Tetragonal Y2GaSi2 from first principles

The starting structure is a calculated one from the Alexandria database (agm002315972).

How was it computed?
r2SCAN: meta-GGA DFT, gave the structure
HSE06: hybrid DFT, relaxed for itself
PBEsol: plane-wave DFT, relaxed for itself

Computing times, on virtual CPUs of a shared AMD EPYC server
Method | k-points | One run
r2SCAN | 5×5×7 | 34 s on 1 CPU
PBEsol | 5×5×7 | 17 s on 1 CPU
r2SCAN+SOC | 5×5×7 | 39 s on 2 CPUs
HSE06 | 5×5×7 | 43 s on 4 CPUs
HISS | 5×5×7 | 47 s on 4 CPUs
One run is the wall time to compute the 10-atom cell from scratch, at fixed geometry with those k-points, plus any analysis of its bands, orbitals and charges, which differs between methods.

The resistivity is only the part that phonons cause in a perfect, ordered crystal, by the Boltzmann equation with harmonic phonons and no thermal expansion. In tests, half of 74 compounds measured 1.1 to 2 times r2SCAN's value, or 1.2 to 2.1 times PBEsol's, in part from their defects. A quarter measured more, carbides often several times as much, and a few about a third less than was computed. The mean over directions is the inverse of the mean conductivity, and is near a polycrystal's value. HSE06 tends to make a metal's bands too wide and its moments too large, so a GGA is often nearer to measurement.

Where are the atoms?
The crystal is tetragonal (P4/mbm). Its primitive cell in POSCAR format:
Y2GaSi2
1.0
6.9626 0 0
0 6.9626 0
0 0 4.2416
Si Ga Y
4 2 4
Direct
0.3809 0.8809 0.5
0.6191 0.1191 0.5
0.1191 0.3809 0.5
0.8809 0.6191 0.5
0 0 0.5
0.5 0.5 0.5
0.18 0.68 0
0.82 0.32 0
0.32 0.18 0
0.68 0.82 0

What does the calculation predict?
Property | r2SCAN | HSE06 | PBEsol
Formation energy (eV/atom) | −0.749 | −0.771 | −0.772
Volume per atom (Å³) | 20.56 | 20.43 | 19.84
Resistivity from phonons at 300 K (mean over directions), in μΩ cm | 32.0 | n/a | 28.2
Bulk modulus (GPa) | n/a | 76 | 82

It has no band gap in r2SCAN. It has none in HSE06 or HISS either.

What is known of its stability?
At 0 K, r2SCAN finds no imaginary vibration in a supercell of 120 atoms.